Relaxed structures: Lu

Hydrostatic pressure was applied to Lu. The atoms and the lattice relaxed at each pressure.

Lu (P63/mmc), at 2 GPa, relaxed in PBE (VASP):
{"group": "P6_3/mmc", "cell": {"a": 3.467, "c": 5.383}, "sites": [["Lu", "2c", "1/3", "2/3", 0.25]]}

Lu (P63/mmc), at 2 GPa, relaxed in r2SCAN (our DFT code):
{"group": "P6_3/mmc", "cell": {"a": 3.463, "c": 5.36}, "sites": [["Lu", "2c", "1/3", "2/3", 0.25]]}

Lu (P63/mmc), at 4 GPa, relaxed in PBE (VASP):
{"group": "P6_3/mmc", "cell": {"a": 3.428, "c": 5.32}, "sites": [["Lu", "2c", "1/3", "2/3", 0.25]]}

Lu (P63/mmc), at 4 GPa, relaxed in r2SCAN (our DFT code):
{"group": "P6_3/mmc", "cell": {"a": 3.426, "c": 5.291}, "sites": [["Lu", "2c", "1/3", "2/3", 0.25]]}

Lu (P63/mmc), at 8 GPa, relaxed in PBEsol (our DFT code):
{"group": "P6_3/mmc", "cell": {"a": 3.296, "c": 5.139}, "sites": [["Lu", "2c", "1/3", "2/3", 0.25]]}

Lu (P63/mmc), at 8 GPa, relaxed in PBE (VASP):
{"group": "P6_3/mmc", "cell": {"a": 3.359, "c": 5.221}, "sites": [["Lu", "2c", "1/3", "2/3", 0.25]]}

Lu (P63/mmc), at 8 GPa, relaxed in r2SCAN (our DFT code):
{"group": "P6_3/mmc", "cell": {"a": 3.361, "c": 5.18}, "sites": [["Lu", "2c", "1/3", "2/3", 0.25]]}
